Relaxed structures: HfZr2SnS8

Biaxial strain was applied to HfZr2SnS8 in the (001) plane. Positive strain is tensile. Indices refer to the conventional cell of the ordered crystal (C2/m). The atoms and the rest of the lattice relaxed, so that the only stress is the imposed one.

HfZr2SnS8 (C2/m), -3% biaxial strain in the (001) plane, relaxed in PBE (GPAW):
{"group": "C2/m", "cell": {"a": 12.385, "b": 7.187, "c": 7.414, "beta": 123.62}, "sites": [["Hf", "2b", 0, 0.5, 0], ["S", "4i", 0.2457, 0.5, 0.2398], ["S", "4i", 0.2481, 0, 0.2455], ["S", "8j", 0.0011, 0.2511, 0.7554], ["Sn", "2d", 0, 0.5, 0.5], ["Zr", "4e", 0.25, 0.25, 0]]}

HfZr2SnS8 (C2/m), -1.5% biaxial strain in the (001) plane, relaxed in PBE (GPAW):
{"group": "C2/m", "cell": {"a": 12.576, "b": 7.298, "c": 7.419, "beta": 124.18}, "sites": [["Hf", "2b", 0, 0.5, 0], ["S", "4i", 0.2449, 0.5, 0.2376], ["S", "4i", 0.2498, 0, 0.2444], ["S", "8j", 0.0024, 0.2541, 0.7563], ["Sn", "2d", 0, 0.5, 0.5], ["Zr", "4e", 0.25, 0.25, 0]]}

HfZr2SnS8 (C2/m), +1.5% biaxial strain in the (001) plane, relaxed in PBE (GPAW):
{"group": "C2/m", "cell": {"a": 12.873, "b": 7.521, "c": 7.424, "beta": 124.81}, "sites": [["Hf", "2b", 0, 0.5, 0], ["S", "4i", 0.2435, 0.5, 0.2533], ["S", "4i", 0.247, 0.5, 0.7364], ["S", "8j", 0.0049, 0.2601, 0.2517], ["Sn", "2d", 0, 0.5, 0.5], ["Zr", "4f", 0.25, 0.25, 0.5]]}

HfZr2SnS8 (C2/m), +3% biaxial strain in the (001) plane, relaxed in PBE (GPAW):
{"group": "C2/m", "cell": {"a": 12.82, "b": 7.632, "c": 7.431, "beta": 123.86}, "sites": [["Hf", "2b", 0, 0.5, 0], ["S", "4i", 0.2428, 0.5, 0.2539], ["S", "4i", 0.2454, 0.5, 0.7321], ["S", "8j", 0.0061, 0.2631, 0.2533], ["Sn", "2d", 0, 0.5, 0.5], ["Zr", "4f", 0.25, 0.25, 0.5]]}

HfZr2SnS8 (C2/m), +3% biaxial strain in the (001) plane, other dimensions held, relaxed in PBE (GPAW):
{"group": "C2/m", "cell": {"a": 12.979, "b": 7.632, "c": 7.496, "beta": 124.48}, "sites": [["Hf", "2b", 0, 0.5, 0], ["S", "4i", 0.2417, 0.5, 0.2548], ["S", "4i", 0.2449, 0.5, 0.7303], ["S", "8j", 0.0069, 0.2642, 0.2537], ["Sn", "2d", 0, 0.5, 0.5], ["Zr", "4f", 0.25, 0.25, 0.5]]}
